Relaxed structures: TiWMoAl

One point defect at a time was put into TiWMoAl: Al vacancy; Ti-on-Al antisite; W vacancy. The perfect cell has 32 atoms. Its lattice was held, and the atoms relaxed.

TiWMoAl (F-43m), relaxed in r2SCAN:
{"group": "F-43m", "cell": {"a": 6.288}, "sites": [["Al", "4b", 0, 0, 0.5], ["Mo", "4a", 0, 0, 0], ["Ti", "4c", 0.25, 0.25, 0.25], ["W", "4d", 0.25, 0.25, 0.75]]}

A neutral Al vacancy in TiWMoAl (F-43m), 32-atom cell, relaxed in r2SCAN:
{"group": "F-43m", "cell": {"a": 12.577}, "sites": [["Al", "4c", 0.25, 0.25, 0.25], ["Al", "24f", 0, 0, 0.2423], ["Mo", "4a", 0, 0, 0], ["Mo", "4b", 0, 0, 0.5], ["Mo", "24g", 0.0055, 0.25, 0.25], ["Ti", "16e", 0.1223, 0.1223, 0.3777], ["Ti", "16e", 0.1449, 0.1449, 0.8551], ["W", "16e", 0.1252, 0.1252, 0.6252], ["W", "16e", 0.1261, 0.1261, 0.1261]]}

A neutral Al vacancy in TiWMoAl (F-43m), 32-atom cell, relaxed in PBEsol:
{"group": "F-43m", "cell": {"a": 12.507}, "sites": [["Al", "4c", 0.25, 0.25, 0.25], ["Al", "24f", 0, 0, 0.2414], ["Mo", "4a", 0, 0, 0], ["Mo", "4b", 0, 0, 0.5], ["Mo", "24g", 0.0057, 0.25, 0.25], ["Ti", "16e", 0.1222, 0.1222, 0.3778], ["Ti", "16e", 0.1468, 0.1468, 0.8532], ["W", "16e", 0.1248, 0.1248, 0.6248], ["W", "16e", 0.1264, 0.1264, 0.1264]]}

A neutral Ti-on-Al antisite in TiWMoAl (F-43m), 32-atom cell, relaxed in r2SCAN:
{"group": "F-43m", "cell": {"a": 12.577}, "sites": [["Al", "4c", 0.25, 0.25, 0.25], ["Al", "24f", 0, 0, 0.2488], ["Mo", "4a", 0, 0, 0], ["Mo", "4b", 0, 0, 0.5], ["Mo", "24g", 0.0041, 0.25, 0.25], ["Ti", "4d", 0.25, 0.25, 0.75], ["Ti", "16e", 0.1244, 0.1244, 0.3756], ["Ti", "16e", 0.1283, 0.1283, 0.8717], ["W", "16e", 0.1253, 0.1253, 0.1253], ["W", "16e", 0.1276, 0.1276, 0.6276]]}

A neutral Ti-on-Al antisite in TiWMoAl (F-43m), 32-atom cell, relaxed in PBEsol:
{"group": "F-43m", "cell": {"a": 12.507}, "sites": [["Al", "4c", 0.25, 0.25, 0.25], ["Al", "24f", 0, 0, 0.2487], ["Mo", "4a", 0, 0, 0], ["Mo", "4b", 0, 0, 0.5], ["Mo", "24g", 0.0041, 0.25, 0.25], ["Ti", "4d", 0.25, 0.25, 0.75], ["Ti", "16e", 0.1244, 0.1244, 0.3756], ["Ti", "16e", 0.1287, 0.1287, 0.8713], ["W", "16e", 0.1253, 0.1253, 0.1253], ["W", "16e", 0.1276, 0.1276, 0.6276]]}

A neutral W vacancy in TiWMoAl (F-43m), 32-atom cell, relaxed in r2SCAN:
{"group": "F-43m", "cell": {"a": 12.577}, "sites": [["Al", "16e", 0.1241, 0.1241, 0.3759], ["Al", "16e", 0.1311, 0.1311, 0.8689], ["Mo", "16e", 0.1221, 0.1221, 0.6221], ["Mo", "16e", 0.1249, 0.1249, 0.1249], ["Ti", "4a", 0, 0, 0], ["Ti", "4b", 0, 0, 0.5], ["Ti", "24g", 0.004, 0.25, 0.25], ["W", "4c", 0.25, 0.25, 0.25], ["W", "24f", 0, 0, 0.2473]]}

A neutral W vacancy in TiWMoAl (F-43m), 32-atom cell, relaxed in PBEsol:
{"group": "F-43m", "cell": {"a": 12.507}, "sites": [["Al", "16e", 0.1237, 0.1237, 0.3763], ["Al", "16e", 0.1329, 0.1329, 0.8671], ["Mo", "16e", 0.1221, 0.1221, 0.6221], ["Mo", "16e", 0.1248, 0.1248, 0.1248], ["Ti", "4a", 0, 0, 0], ["Ti", "4b", 0, 0, 0.5], ["Ti", "24g", 0.0049, 0.25, 0.25], ["W", "4c", 0.25, 0.25, 0.25], ["W", "24f", 0, 0, 0.247]]}
